Computed properties of Sc5P4Se (Immm)

This crystal was built from Sc5As4Se (Immm) by replacing As by P.

The geometry is from r2SCAN (VASP, 450 eV cutoff) under symmetry constraints. Values from PBEsol (VASP) and the machine-learned potential SevenNet-l3i5 follow a separate relaxation.

Computing times, on virtual CPUs of a shared Intel Xeon server
Method | k-points | One run
r2SCAN (VASP) | 8×8×8 | 3.7 min on 4 CPUs
PBEsol (VASP) | 8×8×8 | 3.3 min on 2 CPUs
MS0 (VASP) | 8×8×8 | 13 min on 2 CPUs
SCAN (VASP) | 8×8×8 | 12 min on 2 CPUs
SevenNet-l3i5 | n/a | under 1 s on 1 CPU
One run is the wall time to compute the 10-atom cell from scratch, at fixed geometry with those k-points, plus any analysis of its bands, orbitals and charges, which differs between methods.

The formation energy's elemental references include orthorhombic P. The density of states is a broadened average over interpolated bands, and can be 20% or more from the value at the Fermi level itself.

Orthorhombic, Immm (No. 71), with a = 3.779 Å, b = 5.347 Å, c = 18.948 Å
Sc 2a (0, 0, 0), 4i (0, 0, 0.1990), 4i (0, 0, 0.3919)
P 4j (1/2, 0, 0.0992), 4j (0, 1/2, 0.2015)
Se 2d (0, 1/2, 0)

Property | r2SCAN | PBEsol | SevenNet-l3i5
Formation energy (eV/atom) | −1.780 | −1.622 | −1.569
Volume per atom (Å³) | 19.15 | 18.43 | 19.17
Bulk modulus (GPa) | n/a | n/a | 98
Density of states at E_F (states/eV per atom) | 0.18 | 0.18 | n/a

It has no band gap in r2SCAN, and the states at the Fermi level are mainly Sc d.

At 0 K, SevenNet-l3i5 finds no imaginary vibration in a supercell of 80 atoms.